Relaxed structures: Ba2SnO4

In Ba2SnO4, a fraction x of the Ba atoms was replaced by Sr. Every composition used one cell of 14 atoms with 4 of these sites, and the atoms and the lattice relaxed.

Ba3SrSn2O8 (Amm2), relaxed in HSE06 (VASP):
{"group": "Amm2", "cell": {"a": 5.842, "b": 5.842, "c": 13.107}, "sites": [["Ba", "2a", 0, 0, 0.352], ["Ba", "2b", 0.5, 0, 0.1472], ["Ba", "2b", 0.5, 0, 0.8527], ["O", "2a", 0, 0, 0.1563], ["O", "2a", 0, 0, 0.8398], ["O", "2b", 0.5, 0, 0.3447], ["O", "2b", 0.5, 0, 0.6574], ["O", "8f", 0.2466, 0.2472, 0.5022], ["Sn", "2a", 0, 0, 0.9992], ["Sn", "2b", 0.5, 0, 0.501], ["Sr", "2a", 0, 0, 0.6408]]}

Ba3SrSn2O8 (Amm2), relaxed in PBEsol (VASP):
{"group": "Amm2", "cell": {"a": 5.844, "b": 5.844, "c": 13.016}, "sites": [["Ba", "2a", 0, 0, 0.3522], ["Ba", "2b", 0.5, 0, 0.1469], ["Ba", "2b", 0.5, 0, 0.853], ["O", "2a", 0, 0, 0.1578], ["O", "2a", 0, 0, 0.8375], ["O", "2b", 0.5, 0, 0.3427], ["O", "2b", 0.5, 0, 0.6591], ["O", "8f", 0.2463, 0.2468, 0.5024], ["Sn", "2a", 0, 0, 0.9989], ["Sn", "2b", 0.5, 0, 0.5009], ["Sr", "2a", 0, 0, 0.6414]]}

BaSrSnO4 (Cmcm), relaxed in PBEsol (VASP):
{"group": "Cmcm", "cell": {"a": 5.812, "b": 12.868, "c": 5.815}, "sites": [["Ba", "4c", 0, 0.3984, 0.25], ["O", "4c", 0, 0.0858, 0.75], ["O", "4c", 0, 0.4075, 0.75], ["O", "8d", 0.25, 0.25, 0], ["Sn", "4c", 0, 0.2478, 0.75], ["Sr", "4c", 0, 0.1063, 0.25]]}

BaSr3Sn2O8 (Amm2), unstable to distortion according to a learned potential, relaxed in PBEsol (VASP):
{"group": "Amm2", "cell": {"a": 5.781, "b": 5.781, "c": 12.708}, "sites": [["Ba", "2a", 0, 0, 0.3512], ["O", "2a", 0, 0, 0.1591], ["O", "2a", 0, 0, 0.8357], ["O", "2b", 0.5, 0, 0.337], ["O", "2b", 0.5, 0, 0.6645], ["O", "8f", 0.2537, 0.2468, 0.0024], ["Sn", "2a", 0, 0, 0.9985], ["Sn", "2b", 0.5, 0, 0.5008], ["Sr", "2a", 0, 0, 0.6445], ["Sr", "2b", 0.5, 0, 0.1446], ["Sr", "2b", 0.5, 0, 0.8545]]}

BaSr3Sn2O8 (Amm2), unstable to distortion according to a learned potential, relaxed in r2SCAN (VASP):
{"group": "Amm2", "cell": {"a": 5.784, "b": 5.784, "c": 12.823}, "sites": [["Ba", "2a", 0, 0, 0.3504], ["O", "2a", 0, 0, 0.1577], ["O", "2a", 0, 0, 0.8372], ["O", "2b", 0.5, 0, 0.3383], ["O", "2b", 0.5, 0, 0.6634], ["O", "8f", 0.2536, 0.247, 0.0023], ["Sn", "2a", 0, 0, 0.9986], ["Sn", "2b", 0.5, 0, 0.501], ["Sr", "2a", 0, 0, 0.6448], ["Sr", "2b", 0.5, 0, 0.1449], ["Sr", "2b", 0.5, 0, 0.8544]]}

Sr2SnO4 (I4/mmm), relaxed in HSE06 (VASP):
{"group": "I4/mmm", "cell": {"a": 4.059, "c": 12.614}, "sites": [["O", "4c", 0, 0.5, 0], ["O", "4e", 0, 0, 0.1631], ["Sn", "2a", 0, 0, 0], ["Sr", "4e", 0, 0, 0.3537]]}
